Orthorhombic Sr2CdAsSb from first principles

The starting structure is a calculated one, made by putting other elements into a structure from the Materials Project or the Crystallography Open Database and relaxing it with the learned potential PET-OMat.

Method
The geometry is from HSE06 (our DFT code, 420 eV cutoff) under symmetry constraints. Single-point runs followed with SCAN (VASP). Values from r2SCAN (our DFT code) and the machine-learned potential PET-OMat-S follow a separate relaxation.

Computing times, on virtual CPUs of a shared AMD EPYC server
Method | k-points | One run
HSE06 (our DFT code) | 4×4×2 | 90 s on 2 CPUs
r2SCAN (our DFT code) | 6×6×3 | 2 min on 1 CPU
SCAN (VASP) | 6×6×3 | not given
TASK (GPAW) | 6×6×3 | not given
DD-r2SCANH (VASP) | 3×3×2 | not given
PET-OMat-S | n/a | under 1 s on 1 CPU
One run is the wall time to compute the 10-atom cell from scratch, at fixed geometry with those k-points, plus any analysis of its bands, orbitals and charges, which differs between methods. One run of DD-r2SCANH (VASP) leaves out the run for its permittivity. Semilocal runs correct the energies, forces and stresses of HSE06 (our DFT code) for a coarse k-mesh, and a single run's time leaves them out.

Spin-orbit coupling is left out of the properties listed below, though the crystal holds Sb. The HSE06 k-mesh is coarse, which can put its gap about 0.05 eV off.

Properties
Property | Method and value
Band gap (eV) | HSE06 gives 0.96, r2SCAN gives 0.74, SCAN gives 0.60
Formation energy (eV/atom) | HSE06 gives −1.035, r2SCAN gives −1.097, PET-OMat-S gives −0.895
Volume per atom (Å³) | HSE06 gives 31.57, r2SCAN gives 31.55, PET-OMat-S gives 32.09
Bulk modulus (GPa) | PET-OMat-S gives 35
Harmonic-mean electron mass (m_e) | r2SCAN gives 0.133
Harmonic-mean hole mass (m_e) | r2SCAN gives 0.35

In HSE06 the gap is direct. TASK in the program GPAW disagrees on the band gap, giving 1.34 eV. OptB88-vdW in the program VASP disagrees on the band gap, giving 0.32 eV.

Stability
At 0 K, HSE06 finds no imaginary vibration at the zone centre.

Structure
data_Sr2CdAsSb
_symmetry_space_group_name_H-M 'Cmc21'
_symmetry_Int_Tables_number 36
_cell_length_a 4.588
_cell_length_b 17.126
_cell_length_c 8.035
_cell_angle_alpha 90
_cell_angle_beta 90
_cell_angle_gamma 90
loop_
_atom_site_label
_atom_site_fract_x
_atom_site_fract_y
_atom_site_fract_z
As1 0 0.1731 0.2504
Sr1 0 0.0379 0.5016
Sr2 0 0.2134 0.8712
Cd1 0 0.5955 0.1642
Sb1 0 0.4308 0.2973